Relaxed structures: AlGaP2

In AlGaP2, one P atom in 16 was replaced by N, As or Se. All runs used one cell of 32 atoms, in which the atoms and the lattice relaxed.

N substituting for P in AlGaP2 (P-4m2), 1 in 16, relaxed in PBEsol (VASP):
{"group": "Fmm2", "cell": {"a": 15.243, "b": 15.244, "c": 10.765}, "sites": [["Al", "8d", 0.1057, 0, 0.106], ["Al", "8d", 0.1276, 0, 0.6249], ["Al", "16e", 0.124, 0.2491, 0.628], ["Ga", "8c", 0, 0.1098, 0.8912], ["Ga", "8c", 0, 0.1276, 0.374], ["Ga", "16e", 0.2485, 0.123, 0.3726], ["N", "4a", 0, 0, 0.0036], ["P", "4a", 0, 0, 0.4997], ["P", "8b", 0.25, 0.25, 0.4992], ["P", "8c", 0, 0.2454, 0.0003], ["P", "8d", 0.2438, 0, 0.0015], ["P", "16e", 0.1224, 0.1225, 0.7556], ["P", "16e", 0.1227, 0.1214, 0.2444]]}

As substituting for P in AlGaP2 (P-4m2), 1 in 16, relaxed in PBEsol (VASP):
{"group": "Fmm2", "cell": {"a": 15.471, "b": 15.472, "c": 10.933}, "sites": [["Al", "8d", 0.1245, 0, 0.625], ["Al", "8d", 0.1285, 0, 0.1284], ["Al", "16e", 0.1252, 0.2498, 0.1245], ["As", "4a", 0, 0, 0.0003], ["Ga", "8c", 0, 0.1245, 0.3751], ["Ga", "8c", 0, 0.1282, 0.8717], ["Ga", "16e", 0.2498, 0.1254, 0.8755], ["P", "4a", 0, 0, 0.4998], ["P", "8b", 0.25, 0.25, 0.4999], ["P", "8c", 0, 0.2491, 0.4997], ["P", "8d", 0.249, 0, 0.4996], ["P", "16e", 0.1254, 0.1255, 0.2512], ["P", "16e", 0.1255, 0.1255, 0.7492]]}

Se substituting for P in AlGaP2 (P-4m2), 1 in 16, relaxed in PBEsol (VASP):
{"group": "Fmm2", "cell": {"a": 15.419, "b": 15.442, "c": 10.978}, "sites": [["Al", "8d", 0.125, 0, 0.6246], ["Al", "8d", 0.1312, 0, 0.1323], ["Al", "16e", 0.1257, 0.2498, 0.125], ["Ga", "8c", 0, 0.1244, 0.3758], ["Ga", "8c", 0, 0.1354, 0.8648], ["Ga", "16e", 0.2497, 0.1253, 0.3757], ["P", "4a", 0, 0, 0.5006], ["P", "8b", 0.25, 0.25, 0], ["P", "8c", 0, 0.2486, 0.5017], ["P", "8d", 0.2497, 0, 0.4991], ["P", "16e", 0.1247, 0.1259, 0.2511], ["P", "16e", 0.1266, 0.1249, 0.7488], ["Se", "4a", 0, 0, 0.0003]]}
